Relaxed structures: RuIr2NiSi8

In RuIr2NiSi8, one Ir atom in 4 was replaced by Zn or Ga. All runs used one cell of 24 atoms, in which the atoms and the lattice relaxed.

RuIr2NiSi8 (Cmmm), relaxed in PBEsol:
{"group": "Cmmm", "cell": {"a": 7.94, "b": 11.171, "c": 3.943}, "sites": [["Ir", "4e", 0.25, 0.25, 0], ["Ni", "2c", 0, 0.5, 0.5], ["Ru", "2d", 0, 0, 0.5], ["Si", "4i", 0, 0.1233, 0], ["Si", "4i", 0, 0.3809, 0], ["Si", "8q", 0.2435, 0.381, 0.5]]}

RuIr2NiSi8 (Cmmm), relaxed in r2SCAN+rVV10:
{"group": "Cmmm", "cell": {"a": 7.928, "b": 11.154, "c": 3.937}, "sites": [["Ir", "4e", 0.25, 0.25, 0], ["Ni", "2c", 0, 0.5, 0.5], ["Ru", "2d", 0, 0, 0.5], ["Si", "4i", 0, 0.1233, 0], ["Si", "4i", 0, 0.381, 0], ["Si", "8q", 0.2431, 0.381, 0.5]]}

Zn substituting for Ir in RuIr2NiSi8 (Cmmm), 1 in 4, relaxed in r2SCAN:
{"group": "C2/m", "cell": {"a": 13.821, "b": 7.842, "c": 7.871, "beta": 124.21}, "sites": [["Ir", "2a", 0, 0, 0], ["Ir", "2c", 0, 0, 0.5], ["Ir", "2d", 0, 0.5, 0.5], ["Ni", "4f", 0.25, 0.25, 0.5], ["Ru", "4e", 0.25, 0.25, 0], ["Si", "4i", 0.1269, 0, 0.8741], ["Si", "4i", 0.1299, 0.5, 0.8737], ["Si", "4i", 0.13, 0, 0.381], ["Si", "4i", 0.1339, 0.5, 0.3888], ["Si", "8j", 0.1291, 0.2489, 0.6262], ["Si", "8j", 0.1331, 0.2457, 0.1386], ["Zn", "2b", 0, 0.5, 0]]}

Zn substituting for Ir in RuIr2NiSi8 (Cmmm), 1 in 4, relaxed in PBEsol:
{"group": "C2/m", "cell": {"a": 13.805, "b": 7.84, "c": 7.868, "beta": 124.25}, "sites": [["Ir", "2a", 0, 0, 0], ["Ir", "2c", 0, 0, 0.5], ["Ir", "2d", 0, 0.5, 0.5], ["Ni", "4f", 0.25, 0.25, 0.5], ["Ru", "4e", 0.25, 0.25, 0], ["Si", "4i", 0.1269, 0, 0.8744], ["Si", "4i", 0.1296, 0.5, 0.8739], ["Si", "4i", 0.13, 0, 0.381], ["Si", "4i", 0.1339, 0.5, 0.3886], ["Si", "8j", 0.129, 0.2489, 0.6261], ["Si", "8j", 0.1328, 0.246, 0.1383], ["Zn", "2b", 0, 0.5, 0]]}

Zn substituting for Ir in RuIr2NiSi8 (Cmmm), 1 in 4, relaxed in r2SCAN+rVV10:
{"group": "C2/m", "cell": {"a": 13.796, "b": 7.823, "c": 7.853, "beta": 124.15}, "sites": [["Ir", "2a", 0, 0, 0], ["Ir", "2c", 0, 0, 0.5], ["Ir", "2d", 0, 0.5, 0.5], ["Ni", "4f", 0.25, 0.25, 0.5], ["Ru", "4e", 0.25, 0.25, 0], ["Si", "4i", 0.1269, 0, 0.8739], ["Si", "4i", 0.1298, 0.5, 0.8735], ["Si", "4i", 0.1301, 0, 0.381], ["Si", "4i", 0.1338, 0.5, 0.3883], ["Si", "8j", 0.1292, 0.2489, 0.6263], ["Si", "8j", 0.133, 0.2459, 0.1388], ["Zn", "2b", 0, 0.5, 0]]}

Ga substituting for Ir in RuIr2NiSi8 (Cmmm), 1 in 4, relaxed in r2SCAN:
24
Lattice="0 0 7.8773 3.9603 -5.6664 3.9387 3.9886 5.6851 3.9387" pbc="T T T"
Si 1.878 -1.374 1.976
Si 1.774 1.259 2.063
Si 3.973 4.287 4.057
Si 3.873 -4.338 4.184
Ni 4.147 -0.05 5.734
Si 2.24 1.334 5.833
Si 2.129 -1.349 5.925
Ru 0.222 0.132 6.112
Si 4.073 1.302 7.694
Si 3.941 -1.373 7.767
Ir 5.94 -2.819 7.856
Ir 5.955 2.857 7.913
Si 3.948 -4.259 7.996
Si 4.047 4.366 8.123
Ni 3.774 0.078 9.673
Si 5.681 -1.306 9.772
Si 5.792 1.377 9.864
Ru 7.699 -0.104 10.05
Si 3.848 -1.274 11.633
Si 3.98 1.401 11.706
Ir 5.955 2.857 11.82
Ga 5.94 -2.819 11.865
Si 6.043 1.402 13.792
Si 6.147 -1.231 13.879

Ga substituting for Ir in RuIr2NiSi8 (Cmmm), 1 in 4, relaxed in PBEsol:
24
Lattice="0 0 7.8627 3.9605 -5.6735 3.9314 3.9757 5.683 3.9314" pbc="T T T"
Si 1.877 -1.379 1.973
Si 1.783 1.258 2.059
Si 3.965 4.285 4.043
Si 3.874 -4.337 4.167
Ni 4.136 -0.052 5.727
Si 2.229 1.338 5.828
Si 2.119 -1.35 5.916
Ru 0.215 0.13 6.094
Si 4.061 1.299 7.689
Ir 5.934 -2.827 7.842
Si 3.938 -1.375 7.755
Ir 5.942 2.851 7.899
Si 3.943 -4.266 7.974
Si 4.034 4.356 8.099
Ni 3.772 0.071 9.658
Si 5.679 -1.319 9.759
Si 5.789 1.369 9.847
Ru 7.693 -0.111 10.025
Si 3.847 -1.28 11.62
Si 3.97 1.394 11.687
Ga 5.934 -2.827 11.847
Ir 5.942 2.851 11.794
Si 6.032 1.397 13.767
Si 6.125 -1.239 13.853

Ga substituting for Ir in RuIr2NiSi8 (Cmmm), 1 in 4, relaxed in r2SCAN+rVV10:
24
Lattice="0 0 7.8649 3.9543 -5.6488 3.9325 3.9846 5.6689 3.9325" pbc="T T T"
Si 1.875 -1.368 1.972
Si 1.77 1.257 2.06
Si 3.968 4.275 4.053
Si 3.869 -4.322 4.18
Ni 4.144 -0.051 5.723
Si 2.241 1.332 5.826
Si 2.13 -1.344 5.913
Ru 0.225 0.132 6.105
Si 4.068 1.3 7.681
Ir 5.933 -2.81 7.846
Si 3.936 -1.367 7.754
Ir 5.948 2.849 7.897
Si 3.942 -4.245 7.985
Si 4.042 4.351 8.113
Ni 3.766 0.08 9.656
Si 5.67 -1.303 9.759
Si 5.781 1.374 9.846
Ru 7.686 -0.103 10.038
Si 3.843 -1.271 11.614
Si 3.975 1.397 11.686
Ga 5.933 -2.81 11.847
Ir 5.948 2.849 11.798
Si 6.036 1.397 13.769
Si 6.14 -1.228 13.857
